V4TlO10 (C2/m)

The starting structure is Materials Project mp-18842.

VASP relaxed the atoms and the lattice in PBE+U, with PBE PAW potentials (O, V_pv, Tl_d), a 520 eV cutoff, Gaussian smearing of 0.05 eV, U = 3.25 eV on V d and 7×7×2 k-points along the computed cell's own vectors. r2SCAN was run once at that geometry, with no U, from the same starting spins. The spins are collinear and spin–orbit coupling is left out, so no moment has an orbital part. An atom's moment is the part within a sphere round it, so the atoms' moments needn't add up to the cell's. In a test, such moments on V to Ni lay typically 0.2 to 0.4 μB from measured ordered moments. In a test, a search of spin orders like the one below ended with antiparallel spins for three in four known antiferromagnets, and with parallel ones for seven in eight ferromagnets.

Computing times, on virtual CPUs of a shared server
Method | k-points | Work | Runs | Total CPU time
PBE+U (VASP) | 7×7×2 | 1 cell of 15 atoms, relaxed | 6 | 2.7 h
r2SCAN (VASP) | 7×7×2 | 1 cell of 15 atoms, fixed geometry | 1 | 69 min
A total includes any relaxation, mostly from another method's geometry, and further runs for band edges, spin states, other properties or references, whose cells and meshes can differ.

A machine-learned potential finds that the relaxed structure, once disturbed, distorts and gains about 9 meV per atom or more. In a metal, r2SCAN tends to overstate moments. The PBE+U formation energy is against the pure elements, each relaxed by the same method but with no U on V. It includes the fitted corrections of Wang et al. (2021) that the Materials Project uses: −0.687 eV for each O and −1.700 eV for each V. In a test on known compounds, such values lay typically 0.05 eV per atom from measured enthalpies, and over 0.18 in one case of ten. It doesn't show whether the crystal is stable against other compounds.

The crystal is monoclinic, C2/m (No. 12), with a = 11.758 Å, b = 3.712 Å, c = 10.085 Å, β = 100.8°. These and the sites are of the conventional cell, and the computed one has 15 atoms.

Element | Site | Position | Spin moment in PBE+U (μB) | Spin moment in r2SCAN (μB)
O | 4i | 0.1582, 0, 0.6778 | −0.06 | −0.06
O | 4i | 0.2579, 0, 0.1165 | −0.04 | −0.02
O | 4i | 0.0649, 0, 0.9062 | −0.06 | −0.06
O | 4i | 0.6216, 0, 0.1289 | −0.02 | −0.01
O | 4i | 0.0986, 0, 0.3185 | −0.02 | −0.02
V | 4i | 0.0889, 0, 0.1545 | 0.18 | 0.21
V | 4i | 0.7943, 0, 0.1591 | 0.51 | 0.44
Tl | 2d | 0, 1/2, 1/2 | 0.00 | 0.00

Net spin moment of the 15-atom cell: PBE+U gives 1.00 μB, r2SCAN gives 1.00 μB
Formation energy: PBE+U gives −2.224 eV/atom
Volume: PBE+U gives 14.41 Å³ per atom

In PBE+U the state given has parallel spins, and no gap or one of under 0.1 eV. Its spins started with sizes of 3 μB on V. The crystal was first relaxed from a start with parallel spins, and one other pattern of signs was then tried at that geometry. The first state is the one given. The other had antiparallel spins that cancel, and lay within 1 meV per atom of V of it, above or below. So small a difference leaves the true order open. The relaxation kept the symmetry of the atoms and their starting spins. Any distortions of under 0.02 Å were then averaged out.